Relaxed structures: CaNi2Ga2

One point defect at a time was put into CaNi2Ga2: Ca vacancy; Ni vacancy; Ga vacancy. The perfect cell has 25 atoms. Its lattice was held, and the atoms relaxed.

A neutral Ca vacancy in CaNi2Ga2 (I4/mmm), 25-atom cell, relaxed in r2SCAN:
{"group": "I4/m", "cell": {"a": 9.164, "c": 9.781}, "sites": [["Ca", "8h", 0.0995, 0.7016, 0.5], ["Ga", "4d", 0, 0.5, 0.25], ["Ga", "16i", 0.096, 0.195, 0.2417], ["Ni", "4e", 0, 0, 0.3814], ["Ni", "16i", 0.1048, 0.6959, 0.1187]]}

A neutral Ca vacancy in CaNi2Ga2 (I4/mmm), 25-atom cell, relaxed in PBEsol:
{"group": "I4/m", "cell": {"a": 9.088, "c": 9.793}, "sites": [["Ca", "8h", 0.0993, 0.7019, 0.5], ["Ga", "4d", 0, 0.5, 0.25], ["Ga", "16i", 0.0962, 0.1954, 0.2416], ["Ni", "4e", 0, 0, 0.382], ["Ni", "16i", 0.105, 0.6955, 0.1178]]}

A neutral Ni vacancy in CaNi2Ga2 (I4/mmm), 25-atom cell, relaxed in r2SCAN:
{"group": "I4", "cell": {"a": 9.164, "c": 9.781}, "sites": [["Ca", "2a", 0, 0, 0.2069], ["Ca", "8c", 0.099, 0.7007, 0.6995], ["Ga", "4b", 0, 0.5, 0.451], ["Ga", "8c", 0.097, 0.1949, 0.9526], ["Ga", "8c", 0.0997, 0.2067, 0.4481], ["Ni", "2a", 0, 0, 0.5593], ["Ni", "8c", 0.0989, 0.7031, 0.0824], ["Ni", "8c", 0.1069, 0.696, 0.3208]]}

A neutral Ni vacancy in CaNi2Ga2 (I4/mmm), 25-atom cell, relaxed in PBEsol:
{"group": "I4", "cell": {"a": 9.088, "c": 9.793}, "sites": [["Ca", "2a", 0, 0, 0.203], ["Ca", "8c", 0.1024, 0.6954, 0.6997], ["Ga", "4b", 0, 0.5, 0.4504], ["Ga", "8c", 0.0951, 0.1945, 0.9483], ["Ga", "8c", 0.0969, 0.2005, 0.4509], ["Ni", "2a", 0, 0, 0.5821], ["Ni", "8c", 0.1017, 0.7031, 0.0806], ["Ni", "8c", 0.106, 0.698, 0.3195]]}

A neutral Ga vacancy in CaNi2Ga2 (I4/mmm), 25-atom cell, relaxed in r2SCAN:
{"group": "I-4", "cell": {"a": 9.164, "c": 9.781}, "sites": [["Ca", "2a", 0, 0, 0], ["Ca", "8g", 0.0989, 0.6958, 0.5073], ["Ga", "2c", 0, 0.5, 0.25], ["Ga", "8g", 0.0951, 0.2033, 0.2515], ["Ga", "8g", 0.1031, 0.1998, 0.7488], ["Ni", "4e", 0, 0, 0.3808], ["Ni", "8g", 0.0997, 0.6974, 0.1134], ["Ni", "8g", 0.1019, 0.708, 0.8755]]}

A neutral Ga vacancy in CaNi2Ga2 (I4/mmm), 25-atom cell, relaxed in PBEsol:
{"group": "I-4", "cell": {"a": 9.088, "c": 9.793}, "sites": [["Ca", "2a", 0, 0, 0], ["Ca", "8g", 0.0992, 0.6966, 0.5062], ["Ga", "2c", 0, 0.5, 0.25], ["Ga", "8g", 0.0964, 0.2026, 0.2508], ["Ga", "8g", 0.1025, 0.2002, 0.7494], ["Ni", "4e", 0, 0, 0.3816], ["Ni", "8g", 0.0997, 0.6977, 0.113], ["Ni", "8g", 0.1007, 0.7047, 0.8763]]}
